LuScIn (P4/nmm)

This crystal was derived from LaScIn (P4/nmm) by replacing La by Lu.

We optimised the atoms and lattice with plane-wave r2SCAN in our DFT code, keeping the symmetry. For comparison we relaxed it with PBEsol (our DFT code).

Computing times, on virtual CPUs of a shared AMD EPYC server
Method | k-points | One run
r2SCAN (our DFT code) | 8×8×5 | 52 s on 1 CPU
PBEsol (our DFT code) | 8×8×5 | 28 s on 1 CPU
r2SCAN+SOC (our DFT code) | 8×8×5 | 1.7 min on 2 CPUs
HSE06 (our DFT code) | 7×7×4 | 74 s on 4 CPUs
HISS (our DFT code) | 7×7×4 | 77 s on 4 CPUs
One run is the wall time to compute the 6-atom cell from scratch, at fixed geometry with those k-points, plus any analysis of its bands, orbitals and charges, which differs between methods.

The plasma energy is the unscreened one, from the bands' slopes on the Fermi surface, which was sampled on a fine grid of its own, and not on the k-mesh. It is not the plasmon's energy, which is shifted by transitions between bands. Among metals that have been measured, Drude fits to optical data mostly come within 10% of such values for simple and noble metals. They are up to about 40% lower for transition metals and their compounds, and lower still for strongly correlated ones. The mean over directions is a root mean square. The resistivity is only the part that phonons cause in a perfect, ordered crystal, by the Boltzmann equation with harmonic phonons and no thermal expansion. In tests, half of 74 compounds measured 1.1 to 2 times r2SCAN's value, or 1.2 to 2.1 times PBEsol's, in part from their defects. A quarter measured more, carbides often several times as much, and a few about a third less than was computed. With a mean free path under about 3 nm a real metal's resistivity begins to saturate. That is left out, and may be why PBEsol puts titanium's and vanadium's about 25% high. Vanadium's is 60% high in r2SCAN, which makes its coupling too strong. The mean over directions is the inverse of the mean conductivity, and is near a polycrystal's value.

The crystal is tetragonal, P4/nmm (No. 129, origin choice 1), with a = 4.386 Å, c = 8.038 Å. Its sites are Sc 2a (0, 0, 0); In 2c (0, 1/2, 0.264); Lu 2c (1/2, 0, 0.349).

At 0 K, r2SCAN finds no imaginary vibration in a supercell of 108 atoms, though the machine-learned potential PET-OMAD-S finds almost no stiffness against one strain.

Property | r2SCAN | PBEsol
Formation energy (eV/atom) | −0.401 | −0.306
Volume per atom (Å³) | 25.77 | 24.98
Resistivity from phonons at 300 K (mean over directions), in μΩ cm | 104 | 118
Drude plasma energy (mean over directions), in eV | 2.63 | 2.58

It has no band gap in r2SCAN, and the states at the Fermi level are mainly Sc d and Lu d. It has none in HSE06 or HISS either. OFR2 in the program VASP has no result, as it failed a test of convergence.